Computed properties of Ta2Mo (P-3m1)

Ta2Mo was built from W2Mo (P-3m1; itself made from W by substitution) by replacing W by Ta.

Method
The geometry is from PBEsol (VASP, 450 eV cutoff) under symmetry constraints. Values from the machine-learned potential PET-OMAD-S follow a separate relaxation.

Computing times, on virtual CPUs of a shared server
Method | k-points | Work | Runs | Total CPU time
PBEsol (VASP) | 10×10×14 | 6 cells of 3 atoms, relaxed, some with phonons | 57 | 1.7 h
rSCAN (VASP) | 10×10×14 | 6 cells of 3 atoms, fixed geometry | 18 | 24 min
PET-OMAD-S | n/a | 6 cells of 3 atoms, relaxed, some with phonons and elastic constants | 87 | 0.6 min
This crystal was computed as one of a series. A total includes any relaxation, mostly from another method's geometry, and further runs for band edges, spin states, other properties or references, whose cells and meshes can differ.

The Fermi velocity is from interpolated bands, which at times puts it 10 to 20% too low. The density of states is a broadened average over interpolated bands, and can be 20% or more from the value at the Fermi level itself.

Properties
Formation energy (eV/atom): PBEsol gives −0.093, PET-OMAD-S gives −0.103
Volume per atom (Å³): PBEsol gives 16.80, PET-OMAD-S gives 16.81
Bulk modulus (GPa): PET-OMAD-S gives 202
Density of states at E_F (states/eV per atom): PBEsol gives 0.94
Highest phonon at Γ (cm⁻¹): PBEsol gives 203, PET-OMAD-S gives 194
Mean Fermi velocity (10⁵ m/s): PBEsol gives 4.6

It has no band gap in PBEsol, and the states at the Fermi level are mainly Ta d and Mo d.

Stability
At 0 K, PBEsol finds no imaginary vibration at the zone centre.

Structure
data_Ta2Mo
_symmetry_space_group_name_H-M 'P-3m1'
_symmetry_Int_Tables_number 164
_cell_length_a 4.52
_cell_length_b 4.52
_cell_length_c 2.848
_cell_angle_alpha 90
_cell_angle_beta 90
_cell_angle_gamma 120
loop_
_atom_site_label
_atom_site_fract_x
_atom_site_fract_y
_atom_site_fract_z
Mo1 0 0 0
Ta1 0.3333 0.6667 0.3108